Relaxed structures: Ba2Mg4Sn3Sb

One point defect at a time was put into Ba2Mg4Sn3Sb: Ba interstitial; Ar interstitial. The perfect cell has 30 atoms. Its lattice was held, and the atoms relaxed.

Ba2Mg4Sn3Sb (P-4m2), relaxed in r2SCAN:
{"group": "P-4m2", "cell": {"a": 4.981, "c": 11.882}, "sites": [["Ba", "2g", 0, 0.5, 0.7468], ["Mg", "1a", 0, 0, 0], ["Mg", "1b", 0.5, 0.5, 0], ["Mg", "2g", 0, 0.5, 0.3697], ["Sb", "1d", 0, 0, 0.5], ["Sn", "1c", 0.5, 0.5, 0.5], ["Sn", "2g", 0, 0.5, 0.1348]]}

Ba2Mg4Sn3Sb (P-4m2), relaxed in PBEsol:
{"group": "P-4m2", "cell": {"a": 4.925, "c": 11.813}, "sites": [["Ba", "2g", 0, 0.5, 0.7464], ["Mg", "1a", 0, 0, 0], ["Mg", "1b", 0.5, 0.5, 0], ["Mg", "2g", 0, 0.5, 0.3688], ["Sb", "1d", 0, 0, 0.5], ["Sn", "1c", 0.5, 0.5, 0.5], ["Sn", "2g", 0, 0.5, 0.1353]]}

A neutral Ba interstitial in Ba2Mg4Sn3Sb (P-4m2), 30-atom cell, relaxed in r2SCAN:
31
Lattice="4.9815 4.9815 0 -9.9629 4.9815 0 0 0 11.8821" pbc="T T T"
Mg -4.9 5.029 0.083
Mg -2.419 7.519 0.083
Ba 0.27 2.705 1.405
Sn -7.424 5.04 1.615
Sn -2.403 5 1.646
Sn 2.647 5.127 1.584
Ba -4.992 7.492 3.056
Ba 0.009 7.459 3.066
Ba -0.267 2.27 4.299
Mg -7.514 4.988 4.442
Mg 2.325 4.83 4.534
Mg -2.531 4.945 4.479
Sb -5.04 4.942 5.938
Sn -2.551 7.457 5.924
Sn -2.791 2.458 6.134
Sb -0.117 5.087 6.105
Sn -7.409 7.375 6.102
Sb -5.011 9.655 6.105
Mg -0.063 2.442 7.468
Mg -4.957 7.298 7.54
Mg -0.193 7.526 7.544
Ba -7.496 4.972 8.819
Ba -2.505 4.955 8.812
Ba 2.476 4.974 8.795
Sn 0.052 2.535 10.181
Sn -4.752 7.404 10.245
Sn -5.028 2.695 10.252
Mg 0 5.342 11.697
Mg -7.088 7.458 11.679
Mg -2.624 2.586 11.77
Mg -4.876 9.805 11.755

A neutral Ba interstitial in Ba2Mg4Sn3Sb (P-4m2), 30-atom cell, relaxed in PBEsol:
31
Lattice="4.9246 4.9246 0 -9.8491 4.9246 0 0 0 11.8132" pbc="T T T"
Mg -4.739 4.94 0.096
Mg -2.325 7.349 0.102
Ba 0.425 2.567 1.447
Sn -7.252 4.926 1.538
Sn 2.683 5.06 1.573
Sn -2.296 4.878 1.722
Ba -4.923 7.426 3.007
Ba -0.003 7.374 3.056
Ba -0.434 2.363 4.256
Mg -7.535 5.038 4.307
Mg 2.247 4.774 4.456
Mg -2.583 4.94 4.521
Sb -5.104 4.902 5.895
Sn -2.562 7.469 5.856
Sb -5.003 9.603 6.034
Sn -2.856 2.429 6.139
Sb -0.132 5.045 6.107
Sn -7.394 7.318 6.064
Mg -0.118 2.406 7.436
Mg -4.926 7.247 7.483
Mg -0.286 7.452 7.549
Ba -2.489 4.87 8.737
Ba -7.405 4.936 8.791
Ba 2.425 4.927 8.754
Sn 0.09 2.499 10.141
Sn -4.914 2.629 10.214
Sn -4.604 7.278 10.156
Mg -6.942 7.361 11.549
Mg -4.773 9.667 11.643
Mg -2.506 2.546 11.728
Mg 0.057 5.217 11.674

A neutral Ar interstitial in Ba2Mg4Sn3Sb (P-4m2), 30-atom cell, relaxed in r2SCAN:
31
Lattice="4.9815 4.9815 0 -9.9629 4.9815 0 0 0 11.8821" pbc="T T T"
Ar -5.062 7.472 1.175
Sn -7.553 4.981 1.531
Sn -2.552 4.965 1.518
Sn 2.392 4.998 1.518
Ba -0.064 2.466 2.903
Ba -0.097 7.497 2.903
Ba -5.062 7.472 3.898
Mg -2.534 4.972 4.304
Mg 2.374 4.991 4.304
Mg -7.553 4.981 4.409
Sn -2.571 2.491 5.865
Sb -0.08 4.981 5.878
Sb -0.15 0.186 5.954
Sn 2.232 2.537 5.963
Sb -4.992 4.795 5.954
Sn -2.392 7.426 5.963
Mg -5.062 7.472 7.289
Mg -0.159 2.571 7.51
Mg -0.001 7.392 7.51
Ba -7.553 4.981 8.765
Ba -2.59 5.007 8.829
Ba 2.429 4.956 8.829
Sn -5.062 7.472 9.996
Sn -0.133 2.541 10.231
Sn -0.028 7.422 10.231
Mg -0.087 0.083 11.736
Mg 2.326 2.495 11.737
Mg -5.055 4.899 11.736
Mg -2.487 7.468 11.737
Mg -2.571 2.491 11.85
Mg -0.08 4.981 11.85

A neutral Ar interstitial in Ba2Mg4Sn3Sb (P-4m2), 30-atom cell, relaxed in PBEsol:
31
Lattice="4.9246 4.9246 0 -9.8491 4.9246 0 0 0 11.8132" pbc="T T T"
Ar -5.004 7.387 1.166
Sn -7.466 4.925 1.529
Sn -2.532 4.917 1.516
Sn 2.373 4.932 1.516
Ba -0.063 2.437 2.891
Ba -0.095 7.412 2.891
Ba -5.004 7.387 3.875
Mg -2.513 4.924 4.271
Mg 2.354 4.926 4.271
Mg -7.466 4.925 4.369
Sn -2.542 2.462 5.822
Sb -0.079 4.925 5.84
Sb -0.141 0.177 5.928
Sn 2.209 2.501 5.936
Sb -4.942 4.748 5.928
Sn -2.368 7.348 5.936
Mg -5.004 7.387 7.252
Mg -0.169 2.546 7.476
Mg 0.01 7.303 7.476
Ba -7.466 4.925 8.714
Ba 2.4 4.898 8.771
Ba -2.559 4.951 8.771
Sn -5.004 7.387 9.941
Sn -0.139 2.521 10.167
Sn -0.019 7.329 10.167
Mg -0.085 0.084 11.658
Mg 2.298 2.465 11.658
Mg -4.998 4.841 11.658
Mg -2.457 7.384 11.658
Mg -2.542 2.462 11.792
Mg -0.079 4.925 11.792
